Relaxed structures: HfZrC2

Films of HfZrC2 with (110) faces were cut to different thicknesses. Each has the bulk's composition, and bare surfaces. Indices refer to the conventional cell of the ordered crystal (P4/mmm). On the cubic axes of the simpler crystal in which Zr and Hf aren't told apart, (110) is of the type {100}. The in-plane lattice was held at the bulk's, and all atoms relaxed.

The (110) surface of HfZrC2 (P4/mmm), 4.7 Å film, relaxed in r2SCAN:
8
Lattice="4.6762 0 0 0 4.6759 0 0 0 15.338" pbc="T T F"
Zr 0 2.338 6.546
C 0 0 6.56
Hf 2.338 0 6.594
C 2.338 2.338 6.568
Hf 2.338 2.338 8.744
Zr 0 0 8.792
C 2.338 0 8.77
C 0 2.338 8.778

The (110) surface of HfZrC2 (P4/mmm), 7.0 Å film, relaxed in r2SCAN:
12
Lattice="4.6762 0 0 0 4.6759 0 0 0 17.676" pbc="T T F"
C 0 0 6.529
C 2.338 2.338 6.55
Hf 2.338 0 6.609
Zr 0 2.338 6.569
Zr 0 0 8.838
C 2.338 0 8.838
C 0 2.338 8.838
Hf 2.338 2.338 8.838
C 0 0 11.147
Hf 2.338 0 11.067
Zr 0 2.338 11.107
C 2.338 2.338 11.126

The (110) surface of HfZrC2 (P4/mmm), 9.4 Å film, relaxed in r2SCAN:
16
Lattice="4.6762 0 0 0 4.6759 0 0 0 20.014" pbc="T T F"
C 0 0 6.503
C 2.338 2.338 6.547
Hf 2.338 0 6.615
Zr 0 2.338 6.554
C 2.338 0 8.83
C 0 2.338 8.829
Hf 2.338 2.338 8.846
Zr 0 0 8.856
C 0 0 11.185
Hf 2.338 0 11.168
Zr 0 2.338 11.158
C 2.338 2.338 11.184
Hf 2.338 2.338 13.399
Zr 0 0 13.46
C 2.338 0 13.467
C 0 2.338 13.511
